Relaxed structures: In2SeS

One point defect at a time was put into In2SeS: Se vacancy; S-on-Se antisite; In interstitial. The perfect cell has 28 atoms. Its lattice was held, and the atoms relaxed.

A neutral Se vacancy in In2SeS (R3m), 28-atom cell, relaxed in PBE+D3(BJ) (VASP):
{"group": "R3", "cell": {"a": 10.47, "c": 24.509}, "sites": [["In", "3a", 0, 0, 0.1718], ["In", "3a", 0, 0, 0.2859], ["In", "9b", 0.0504, 0.8108, 0.839], ["In", "9b", 0.058, 0.8146, 0.953], ["In", "9b", 0.1466, 0.4355, 0.1695], ["In", "9b", 0.1719, 0.4682, 0.2849], ["S", "3a", 0, 0, 0.4513], ["S", "9b", 0.0487, 0.8102, 0.1253], ["S", "9b", 0.1464, 0.4301, 0.4583], ["Se", "9b", 0.0619, 0.8115, 0.3371], ["Se", "9b", 0.1419, 0.4151, 0.6712]]}

A neutral S-on-Se antisite in In2SeS (R3m), 28-atom cell, relaxed in PBE+D3(BJ) (VASP):
{"group": "R3", "cell": {"a": 10.47, "c": 24.509}, "sites": [["In", "3a", 0, 0, 0.1716], ["In", "3a", 0, 0, 0.2856], ["In", "9b", 0.0479, 0.8098, 0.8377], ["In", "9b", 0.0495, 0.8107, 0.9517], ["In", "9b", 0.1428, 0.4295, 0.1708], ["In", "9b", 0.1456, 0.4328, 0.2849], ["S", "3a", 0, 0, 0.457], ["S", "3a", 0, 0, 0.666], ["S", "9b", 0.048, 0.81, 0.1248], ["S", "9b", 0.1435, 0.429, 0.4576], ["Se", "9b", 0.0497, 0.8093, 0.3389], ["Se", "9b", 0.1432, 0.4267, 0.6723]]}

A neutral In interstitial in In2SeS (R3m), 28-atom cell, relaxed in PBE+D3(BJ) (VASP):
{"group": "R3", "cell": {"a": 10.47, "c": 24.509}, "sites": [["In", "3a", 0, 0, 0.0227], ["In", "3a", 0, 0, 0.7782], ["In", "3a", 0, 0, 0.9102], ["In", "9b", 0.0463, 0.8152, 0.5529], ["In", "9b", 0.0479, 0.8057, 0.6653], ["In", "9b", 0.1471, 0.4373, 0.8868], ["In", "9b", 0.1646, 0.433, 0.9995], ["S", "3a", 0, 0, 0.1682], ["S", "9b", 0.0453, 0.8169, 0.8508], ["S", "9b", 0.1401, 0.4252, 0.1724], ["Se", "3a", 0, 0, 0.3929], ["Se", "9b", 0.0442, 0.794, 0.0628], ["Se", "9b", 0.1313, 0.4155, 0.3825]]}
